La2Fe2Ag (Cmmm)

This crystal was built from La2Ni2Ag (Cmmm) by replacing Ni by Fe.

The geometry is from PBEsol (VASP, 450 eV cutoff) under symmetry constraints. Values from the machine-learned potential MACE-MPA-0 follow a separate relaxation.

Computing times, on virtual CPUs of a shared Intel Xeon server
Method | k-points | One run
PBEsol (VASP) | 11×11×11 | not given
MACE-MPA-0 | n/a | under 1 s on 1 CPU
PBEsol+DMFT (w2dynamics) | 10×8×10 | 7.9 min on 8 CPUs
One run is the wall time to compute the 5-atom cell from scratch, at fixed geometry with those k-points, plus any analysis of its bands, orbitals and charges, which differs between methods. DMFT's k-points and times are for primitive cells, which can have fewer atoms, and one run covers its bands and all the iterations of its loop.

The density of states is a broadened average over interpolated bands, and can be 20% or more from the value at the Fermi level itself. Bulk La2Fe2Ag was computed with parallel spins. At its relaxed geometry under PBEsol, one antiparallel start ends about 45 meV per magnetic atom higher, and no other order was tried.

The crystal is orthorhombic (Cmmm). Its primitive cell in JSON:
{"lattice_angstrom": [[1.892, -6.8416, 0.0], [1.892, 6.8416, 0.0], [0.0, 0.0, 4.0649]], "species": ["Fe", "Fe", "Ag", "La", "La"], "fractional": [[0.7103, 0.2897, 0.5], [0.2897, 0.7103, 0.5], [0.5, 0.5, 0.5], [0.8677, 0.1323, 0.0], [0.1323, 0.8677, 0.0]]}

Property | PBEsol | MACE-MPA-0
Formation energy (eV/atom) | 0.004 | −0.006
Spin moment per atom (μB) | 0.31 | n/a
Volume per atom (Å³) | 21.05 | 22.82
Bulk modulus (GPa) | n/a | 47
Density of states at E_F (states/eV per atom) | 0.89 | n/a

It has no band gap in PBEsol, and the states at the Fermi level are mainly Fe d. Dynamical mean-field theory (PBEsol+DMFT in w2dynamics; U = 6.6 eV and J = 0.82 eV on Fe d; no 4f states) describes the paramagnet at 600 K. Such results depend on U and J. The paramagnet is a metal whose quasiparticles are damped, so its mass enhancement is rough. It has a mass enhancement of 1.9 and unscreened d moments of up to 0.8 μB.

At 0 K, MACE-MPA-0 finds no imaginary vibration in a supercell of 80 atoms.